Relaxed structures: CaCu4In

In CaCu4In, every Ca atom was replaced by Sc, Sr or La. Each began in the structure of CaCu4In, and the atoms and the lattice relaxed within its symmetry.

CaCu4In (F-43m), relaxed in WC (SIESTA):
{"group": "F-43m", "cell": {"a": 7.151}, "sites": [["Ca", "4a", 0, 0, 0], ["Cu", "16e", 0.1245, 0.1245, 0.6245], ["In", "4c", 0.25, 0.25, 0.25]]}

ScCu4In (F-43m), relaxed in WC (SIESTA):
{"group": "F-43m", "cell": {"a": 6.987}, "sites": [["Cu", "16e", 0.1252, 0.1252, 0.6252], ["In", "4c", 0.25, 0.25, 0.25], ["Sc", "4a", 0, 0, 0]]}

SrCu4In (F-43m), relaxed in PBEsol (our DFT code):
{"group": "F-43m", "cell": {"a": 7.287}, "sites": [["Cu", "16e", 0.1235, 0.1235, 0.6235], ["In", "4c", 0.25, 0.25, 0.25], ["Sr", "4a", 0, 0, 0]]}

SrCu4In (F-43m), relaxed in WC (SIESTA):
{"group": "F-43m", "cell": {"a": 7.291}, "sites": [["Cu", "16e", 0.1237, 0.1237, 0.6237], ["In", "4c", 0.25, 0.25, 0.25], ["Sr", "4a", 0, 0, 0]]}

LaCu4In (F-43m), relaxed in WC (SIESTA):
{"group": "F-43m", "cell": {"a": 7.296}, "sites": [["Cu", "16e", 0.1237, 0.1237, 0.6237], ["In", "4c", 0.25, 0.25, 0.25], ["La", "4a", 0, 0, 0]]}

SrCu4In (F-43m), held on the lattice of CaCu4In, relaxed in r2SCAN (our DFT code):
{"group": "F-43m", "cell": {"a": 7.186}, "sites": [["Cu", "16e", 0.1235, 0.1235, 0.6235], ["In", "4c", 0.25, 0.25, 0.25], ["Sr", "4a", 0, 0, 0]]}

SrCu4In (F-43m), held on the lattice of CaCu4In, relaxed in PBEsol (our DFT code):
{"group": "F-43m", "cell": {"a": 7.136}, "sites": [["Cu", "16e", 0.1237, 0.1237, 0.6237], ["In", "4c", 0.25, 0.25, 0.25], ["Sr", "4a", 0, 0, 0]]}

SrCu4In (F-43m), held on the lattice of CaCu4In, relaxed in WC (SIESTA):
{"group": "F-43m", "cell": {"a": 7.151}, "sites": [["Cu", "16e", 0.1239, 0.1239, 0.6239], ["In", "4c", 0.25, 0.25, 0.25], ["Sr", "4a", 0, 0, 0]]}
